Relaxed structures: PbSnS2

One point defect at a time was put into PbSnS2: Pb-on-S antisite (next to 6 Pb); Sn vacancy; S-on-Sn antisite. The perfect cell has 32 atoms. Its lattice was held, and the atoms relaxed.

A neutral Pb-on-S antisite (next to 6 Pb) in PbSnS2 (R-3m), 32-atom cell, spin-polarized, relaxed in r2SCAN:
{"group": "R-3m", "cell": {"a": 8.334, "c": 40.848}, "sites": [["Pb", "3a", 0, 0, 0], ["Pb", "6c", 0, 0, 0.3761], ["Pb", "18h", 0.0079, 0.5039, 0.377], ["S", "3b", 0, 0, 0.5], ["S", "6c", 0, 0, 0.2424], ["S", "9d", 0, 0.5, 0.5], ["S", "9e", 0, 0.5, 0], ["S", "18h", 0.0049, 0.5024, 0.2462], ["Sn", "6c", 0, 0, 0.126], ["Sn", "18h", 0.0001, 0.5001, 0.8733]]}

A neutral Pb-on-S antisite (next to 6 Pb) in PbSnS2 (R-3m), 32-atom cell, spin-polarized, relaxed in PBEsol:
{"group": "R-3m", "cell": {"a": 8.231, "c": 40.347}, "sites": [["Pb", "3a", 0, 0, 0], ["Pb", "6c", 0, 0, 0.3759], ["Pb", "18h", 0.0094, 0.5047, 0.3775], ["S", "3b", 0, 0, 0.5], ["S", "6c", 0, 0, 0.2429], ["S", "9d", 0, 0.5, 0.5], ["S", "9e", 0, 0.5, 0], ["S", "18h", 0.005, 0.5025, 0.2462], ["Sn", "6c", 0, 0, 0.1261], ["Sn", "18h", 0.0004, 0.5002, 0.1268]]}

A neutral Pb-on-S antisite (next to 6 Pb) in PbSnS2 (R-3m), 32-atom cell, spin-polarized, relaxed in r2SCAN+rVV10:
{"group": "R-3m", "cell": {"a": 8.289, "c": 40.611}, "sites": [["Pb", "3a", 0, 0, 0], ["Pb", "6c", 0, 0, 0.376], ["Pb", "18h", 0.008, 0.504, 0.3771], ["S", "3b", 0, 0, 0.5], ["S", "6c", 0, 0, 0.2423], ["S", "9d", 0, 0.5, 0.5], ["S", "9e", 0, 0.5, 0], ["S", "18h", 0.005, 0.5025, 0.2462], ["Sn", "6c", 0, 0, 0.126], ["Sn", "18h", 0, 0.5, 0.8732]]}

A neutral Sn vacancy in PbSnS2 (R-3m), 32-atom cell, relaxed in r2SCAN:
{"group": "R3m", "cell": {"a": 8.334, "c": 40.848}, "sites": [["Pb", "3a", 0, 0, 0.3724], ["Pb", "3a", 0, 0, 0.6203], ["Pb", "9b", 0.0036, 0.5018, 0.6204], ["Pb", "9b", 0.1684, 0.3369, 0.7081], ["S", "3a", 0, 0, 0.0026], ["S", "3a", 0, 0, 0.2502], ["S", "3a", 0, 0, 0.5037], ["S", "3a", 0, 0, 0.7566], ["S", "9b", 0.0096, 0.5048, 0.2482], ["S", "9b", 0.0137, 0.5069, 0.0024], ["S", "9b", 0.0332, 0.5166, 0.7569], ["S", "9b", 0.1845, 0.3689, 0.8293], ["Sn", "3a", 0, 0, 0.1263], ["Sn", "9b", 0.1697, 0.3393, 0.2064], ["Sn", "9b", 0.1707, 0.3414, 0.4596]]}

A neutral Sn vacancy in PbSnS2 (R-3m), 32-atom cell, relaxed in PBEsol:
{"group": "R3m", "cell": {"a": 8.231, "c": 40.347}, "sites": [["Pb", "3a", 0, 0, 0.3734], ["Pb", "3a", 0, 0, 0.621], ["Pb", "9b", 0.006, 0.503, 0.6212], ["Pb", "9b", 0.1668, 0.3336, 0.7087], ["S", "3a", 0, 0, 0.0002], ["S", "3a", 0, 0, 0.2477], ["S", "3a", 0, 0, 0.5011], ["S", "3a", 0, 0, 0.7538], ["S", "9b", 0.0074, 0.5037, 0.2481], ["S", "9b", 0.0106, 0.5053, 0.0022], ["S", "9b", 0.0248, 0.5124, 0.7566], ["S", "9b", 0.1826, 0.3653, 0.8303], ["Sn", "3a", 0, 0, 0.1267], ["Sn", "9b", 0.1677, 0.3353, 0.207], ["Sn", "9b", 0.1684, 0.3369, 0.4601]]}

A neutral Sn vacancy in PbSnS2 (R-3m), 32-atom cell, relaxed in r2SCAN+rVV10:
{"group": "R3m", "cell": {"a": 8.289, "c": 40.611}, "sites": [["Pb", "3a", 0, 0, 0.3729], ["Pb", "3a", 0, 0, 0.6204], ["Pb", "9b", 0.0045, 0.5022, 0.6207], ["Pb", "9b", 0.1677, 0.3355, 0.7083], ["S", "3a", 0, 0, 0.002], ["S", "3a", 0, 0, 0.2496], ["S", "3a", 0, 0, 0.503], ["S", "3a", 0, 0, 0.7557], ["S", "9b", 0.0085, 0.5043, 0.2479], ["S", "9b", 0.0135, 0.5067, 0.0022], ["S", "9b", 0.0319, 0.516, 0.7567], ["S", "9b", 0.1833, 0.3666, 0.8295], ["Sn", "3a", 0, 0, 0.1265], ["Sn", "9b", 0.1692, 0.3383, 0.2068], ["Sn", "9b", 0.17, 0.3399, 0.4599]]}

A neutral S-on-Sn antisite in PbSnS2 (R-3m), 32-atom cell, relaxed in r2SCAN:
{"group": "R3m", "cell": {"a": 8.334, "c": 40.848}, "sites": [["Pb", "3a", 0, 0, 0.3744], ["Pb", "3a", 0, 0, 0.6236], ["Pb", "9b", 0.0011, 0.5005, 0.6242], ["Pb", "9b", 0.1673, 0.3345, 0.7115], ["S", "3a", 0, 0, 0.2476], ["S", "3a", 0, 0, 0.5064], ["S", "3a", 0, 0, 0.7566], ["S", "3a", 0, 0, 0.8455], ["S", "3a", 0, 0, 0.9997], ["S", "9b", 0.0203, 0.5102, 0.2472], ["S", "9b", 0.0238, 0.5119, 0.9989], ["S", "9b", 0.0329, 0.5164, 0.751], ["S", "9b", 0.2019, 0.4037, 0.8267], ["Sn", "3a", 0, 0, 0.1195], ["Sn", "9b", 0.1724, 0.3447, 0.2103], ["Sn", "9b", 0.1919, 0.3837, 0.4724]]}

A neutral S-on-Sn antisite in PbSnS2 (R-3m), 32-atom cell, relaxed in PBEsol:
{"group": "R3m", "cell": {"a": 8.231, "c": 40.347}, "sites": [["Pb", "3a", 0, 0, 0.3762], ["Pb", "3a", 0, 0, 0.6238], ["Pb", "9b", 0.0026, 0.5013, 0.6237], ["Pb", "9b", 0.167, 0.3339, 0.7109], ["S", "3a", 0, 0, 0.2467], ["S", "3a", 0, 0, 0.5041], ["S", "3a", 0, 0, 0.7535], ["S", "3a", 0, 0, 0.8437], ["S", "3a", 0, 0, 0.9987], ["S", "9b", 0.0131, 0.5066, 0.248], ["S", "9b", 0.0179, 0.509, 0.0006], ["S", "9b", 0.0244, 0.5122, 0.7529], ["S", "9b", 0.1996, 0.3993, 0.829], ["Sn", "3a", 0, 0, 0.1206], ["Sn", "9b", 0.1703, 0.3406, 0.2096], ["Sn", "9b", 0.187, 0.374, 0.4696]]}

A neutral S-on-Sn antisite in PbSnS2 (R-3m), 32-atom cell, relaxed in r2SCAN+rVV10:
{"group": "R3m", "cell": {"a": 8.289, "c": 40.611}, "sites": [["Pb", "3a", 0, 0, 0.3753], ["Pb", "3a", 0, 0, 0.6237], ["Pb", "9b", 0.0001, 0.5001, 0.3779], ["Pb", "9b", 0.0026, 0.5013, 0.6237], ["S", "3a", 0, 0, 0.2475], ["S", "3a", 0, 0, 0.5057], ["S", "3a", 0, 0, 0.7557], ["S", "3a", 0, 0, 0.8454], ["S", "3a", 0, 0, 0.9994], ["S", "9b", 0.0169, 0.5084, 0.2474], ["S", "9b", 0.0222, 0.5111, 0.9995], ["S", "9b", 0.0302, 0.5151, 0.7517], ["S", "9b", 0.2016, 0.4032, 0.8273], ["Sn", "3a", 0, 0, 0.1197], ["Sn", "9b", 0.1708, 0.3417, 0.2098], ["Sn", "9b", 0.1907, 0.3814, 0.4719]]}
